Computed properties of MoCuAl4 (R-3m)

MoCuAl4 was modelled from RuCuAl4 (C2/m; itself made from Al2Cu by substitution) by replacing Ru by Mo.

We optimised the atoms and lattice with plane-wave r2SCAN in our DFT code, keeping the symmetry. For comparison we relaxed it with PBEsol (our DFT code).

Computing times, on virtual CPUs of a shared AMD EPYC server
Method | k-points | One run
r2SCAN (our DFT code) | 10×10×10 | 48 s on 1 CPU
PBEsol (our DFT code) | 10×10×10 | 42 s on 1 CPU
rMS-RPBEl (VASP) | 10×10×10 | not given
r2SCAN+rVV10 (VASP) | 10×10×10 | not given
HSE06 (our DFT code) | 8×8×8 | 54 s on 4 CPUs
HSE12 (our DFT code) | 8×8×8 | 55 s on 4 CPUs
One run is the wall time to compute the 6-atom cell from scratch, at fixed geometry with those k-points, plus any analysis of its bands, orbitals and charges, which differs between methods.

A machine-learned potential finds that this structure, once disturbed, distorts and gains at least 259 meV per atom. The plasma energy is the unscreened one, from the bands' slopes on the Fermi surface, which was sampled on a fine grid of its own, and not on the k-mesh. It is not the plasmon's energy, which is shifted by transitions between bands. Among metals that have been measured, Drude fits to optical data mostly come within 10% of such values for simple and noble metals. They are up to about 40% lower for transition metals and their compounds, and lower still for strongly correlated ones. The mean over directions is a root mean square. The product ρλ of resistivity and mean free path follows from the Fermi surface alone, which was sampled on a fine grid of its own, and not on the k-mesh. It assumes one mean free path λ for all electrons, and gives neither ρ nor λ by itself. The smaller it is, the less resistivity a thin film's or wire's surfaces add. As a guide to real films it is rough: among metals that have been measured, fits to resistivity against thickness match it for some, and are larger for most, at times tenfold. The mean over directions is a harmonic one.

Formation energy (eV/atom): r2SCAN gives 0.069, PBEsol gives 0.102
Volume per atom (Å³): r2SCAN gives 16.76, PBEsol gives 16.60
Drude plasma energy (mean over directions), in eV: r2SCAN gives 3.92, PBEsol gives 3.93
Resistivity times mean free path, ρλ (mean over directions), in 10⁻¹⁶ Ω m²: r2SCAN gives 15.8, PBEsol gives 15.4

It has no band gap in r2SCAN. It has none in HSE06 or HSE12 either.

At 0 K, PBEsol finds no imaginary vibration at the zone centre, though the machine-learned potential PET-MAD-S 1.6 finds it unstable, with imaginary vibration in a supercell of 24 atoms (down to 80i cm⁻¹). In r2SCAN it is unstable against its elements.

data_MoCuAl4
_symmetry_space_group_name_H-M 'R-3m'
_symmetry_Int_Tables_number 166
_cell_length_a 3.885
_cell_length_b 3.885
_cell_length_c 23.077
_cell_angle_alpha 90
_cell_angle_beta 90
_cell_angle_gamma 120
loop_
_atom_site_label
_atom_site_fract_x
_atom_site_fract_y
_atom_site_fract_z
Al1 0 0 0.3764
Al2 0 0 0.1076
Cu1 0 0 0
Mo1 0 0 0.5